Relaxed structures: TiPt2S2Se4

Sheets with different numbers of layers were taken from layered TiPt2S2Se4, stacked as in the bulk. Each sheet stands free in vacuum, and its atoms and in-plane lattice relaxed.

TiPt2S2Se4 (Cm), relaxed in PBE+D3(BJ) (VASP):
{"group": "Cm", "cell": {"a": 12.763, "b": 3.612, "c": 7.971, "beta": 102.57}, "sites": [["Pt", "2a", 0.008, 0, 0.0207], ["Pt", "2a", 0.339, 0, 0.6682], ["S", "2a", 0.0238, 0.5, 0.8246], ["S", "2a", 0.2014, 0, 0.1238], ["Se", "2a", 0.1437, 0, 0.5263], ["Se", "2a", 0.314, 0.5, 0.871], ["Se", "2a", 0.3575, 0.5, 0.46], ["Se", "2a", 0.4585, 0, 0.2168], ["Ti", "2a", 0.154, 0.5, 0.2887]]}

A sheet of TiPt2S2Se4 (Cm), 1 layer, relaxed in r2SCAN+D3(BJ) (VASP):
9
Lattice="3.59 0 0 -1.795 9.0803 0 0 0 16.1722" pbc="T T F"
Se 1.795 0.999 6.553
Se 1.795 7.125 6.749
Se 0 3.977 6.848
Pt 0 0.133 8.106
Pt 0 6.094 8.142
Ti 1.795 2.734 8.305
S 0 8.184 9.33
Se 1.795 5.079 9.543
S 0 1.996 9.708

A sheet of TiPt2S2Se4 (Cm), 1 layer, relaxed in PBE+D3(BJ) (VASP):
9
Lattice="3.5855 0 0 -1.7928 9.0371 0 0 0 16.1722" pbc="T T F"
Se 1.793 1.001 6.515
Se 1.793 7.107 6.736
Se 0 3.941 6.853
Pt 0 0.167 8.108
Pt 0 6.064 8.141
Ti 1.793 2.671 8.314
S 0 8.163 9.331
Se 1.793 5.032 9.539
S 0 2.003 9.745

A sheet of TiPt2S2Se4 (Cm), 2 layers, relaxed in r2SCAN+D3(BJ) (VASP):
18
Lattice="3.5961 0 0 -1.798 9.0852 0 0 0 21.6513" pbc="T T F"
Se 1.798 0.997 6.369
Se 1.798 7.132 6.598
Se 0 4.008 6.672
Pt 0 0.144 7.936
Pt 0 6.111 7.997
Ti 1.798 2.741 8.106
S 0 8.213 9.175
Se 1.798 5.076 9.372
S 0 2.02 9.506
Se 0 4.26 12.208
Se 1.798 1.3 12.426
Se 1.798 7.26 12.48
Pt 0 0.277 13.803
Pt 1.798 3.4 13.761
Ti 0 6.014 13.939
S 0 2.371 14.99
Se 0 8.34 15.199
S 1.798 5.28 15.34

A sheet of TiPt2S2Se4 (Cm), 2 layers, relaxed in PBE+D3(BJ) (VASP):
18
Lattice="3.5983 0 0 -1.7992 9.0477 0 0 0 21.6513" pbc="T T F"
Se 1.799 0.976 6.467
Se 0 3.987 6.819
Se 1.799 7.104 6.752
Pt 0 0.172 8.087
Ti 1.799 2.675 8.229
Pt 0 6.085 8.169
S 0 8.201 9.341
Se 1.799 5.01 9.516
S 0 2.039 9.658
Se 0 4.258 12.024
Se 1.799 1.307 12.29
Se 1.799 7.221 12.329
Pt 1.799 3.427 13.618
Pt 0 0.277 13.662
Ti 0 5.949 13.795
S 0 2.381 14.848
Se 0 8.281 15.053
S 1.799 5.286 15.22
